Relaxed structures: Ag2Ti3TeP6O24

One point defect at a time was put into Ag2Ti3TeP6O24: P vacancy (site 2 of 2); Ti interstitial. The perfect cell has 36 atoms. Its lattice was held, and the atoms relaxed.

Ag2Ti3TeP6O24 (R3), relaxed in PBEsol:
{"group": "R3", "cell": {"a": 8.611, "c": 22.18}, "sites": [["Ag", "3a", 0, 0, 0.5027], ["Ag", "3a", 0, 0, 0.9983], ["O", "9b", 0.0133, 0.1896, 0.5925], ["O", "9b", 0.0136, 0.8323, 0.4133], ["O", "9b", 0.0536, 0.2025, 0.9093], ["O", "9b", 0.0562, 0.226, 0.1958], ["O", "9b", 0.1553, 0.4738, 0.9743], ["O", "9b", 0.1666, 0.6928, 0.359], ["O", "9b", 0.1706, 0.7054, 0.473], ["O", "9b", 0.1714, 0.7248, 0.7482], ["P", "9b", 0.0415, 0.3735, 0.9188], ["P", "9b", 0.0596, 0.6809, 0.4154], ["Te", "3a", 0, 0, 0.1456], ["Ti", "3a", 0, 0, 0.3556], ["Ti", "3a", 0, 0, 0.6448], ["Ti", "3a", 0, 0, 0.8539]]}

A neutral P vacancy (site 2 of 2) in Ag2Ti3TeP6O24 (R3), 36-atom cell, spin-polarized, relaxed in PBEsol:
35
Lattice="8.6113 0 0 -4.3056 7.4576 0 -4.3056 -2.4859 7.3933" pbc="T T T"
Ti 4.531 2.396 0.441
O 1.545 5.281 0.504
O -0.933 6.44 0.56
O -0.907 3.632 0.772
O 1.399 -0.103 1.75
O 3.307 3.865 1.682
O 3.251 6.447 1.709
P 2.406 5.067 1.785
P 2.998 -0.312 1.867
O -0.696 1.447 1.939
O 3.631 1.118 1.972
P -1.351 2.909 2.028
O -2.904 2.806 2.122
O 1.543 5.102 3.022
O -0.981 6.371 3.144
Te -0.149 -0.014 3.188
O -0.879 3.552 3.328
Ag 4.127 2.366 3.734
O 0.899 1.428 4.016
O -1.799 0.471 4.244
Ti -0.08 4.996 4.243
O -3.938 6.047 4.157
O -3.931 3.419 5.335
O 1.041 3.549 5.295
O -3.182 -1.343 5.406
O 2.895 1.804 5.408
P 1.336 2.068 5.38
P -2.368 -0.062 5.638
O -1.094 4.986 5.673
O -3.342 1.013 6.093
O 0.775 1.426 6.633
O -1.292 -0.353 6.655
Ti -4.26 2.525 6.871
Ag -4.149 -2.438 7.261
O 1.283 -1.211 7.326
